Crystal record: Ge5Sb3 (Pm-3m)

This crystal was modelled from Sb (R-3m) by replacing 62.5% of the Sb by Ge in an ordered pattern.

r2SCAN: meta-GGA DFT (our DFT code), gave the structure
HSE06: hybrid DFT (our DFT code), relaxed for itself
PBEsol: plane-wave DFT (our DFT code), relaxed for itself

Computing times, on virtual CPUs of a shared AMD EPYC server
Method | k-points | One run
r2SCAN (our DFT code) | 6×6×6 | 31 s on 1 CPU
r2SCAN (VASP) | 6×6×6 | not given
PBEsol (our DFT code) | 6×6×6 | 16 s on 1 CPU
LAK (VASP) | 6×6×6 | not given
MS0 (VASP) | 6×6×6 | not given
HSEsol (our DFT code) | 5×5×5 | 28 s on 4 CPUs
HSE06 (our DFT code) | 5×5×5 | 55 s on 4 CPUs
One run is the wall time to compute the 8-atom cell from scratch, at fixed geometry with those k-points, plus any analysis of its bands, orbitals and charges, which differs between methods.

A machine-learned potential finds that this structure, once disturbed, distorts and gains at least 41 meV per atom. HSE06 tends to make a metal's bands too wide and its moments too large, so a GGA is often nearer to measurement. The density of states is a broadened average over interpolated bands, and can be 20% or more from the value at the Fermi level itself.

Property | r2SCAN | HSE06 | PBEsol
Formation energy (eV/atom) | 0.281 | 0.288 | 0.158
Volume per atom (Å³) | 22.96 | 22.92 | 22.53
Bulk modulus (GPa) | n/a | 69 | 71
Density of states within 0.4 eV of E_F (states/eV per atom) | 0.47 | 0.48 | 0.49

It has no band gap in r2SCAN, and the states at the Fermi level are mainly Ge p and Sb p. It has none in HSEsol or HSE06 either. Local-orbital vdW-DF in the program SIESTA disagrees on the volume per atom, giving 26.08 Å³.

At 0 K, r2SCAN finds no imaginary vibration at the zone centre, though local-orbital vdW-DF in the program SIESTA finds it unstable, with imaginary vibration at the zone centre (down to 50i cm⁻¹). In r2SCAN it is unstable against its elements.

The crystal is cubic (Pm-3m). Its primitive cell in POSCAR format:
Ge5Sb3
1.0
4.0196 -2.3207 3.282
-4.0196 -2.3207 3.282
0 -4.6414 -3.282
Ge Sb
5 3
Direct
0.25 0.25 0.75
0.25 0.75 0.25
0.75 0.25 0.25
0.75 0.75 0.75
0.25 0.25 0.25
0.75 0.75 0.25
0.75 0.25 0.75
0.25 0.75 0.75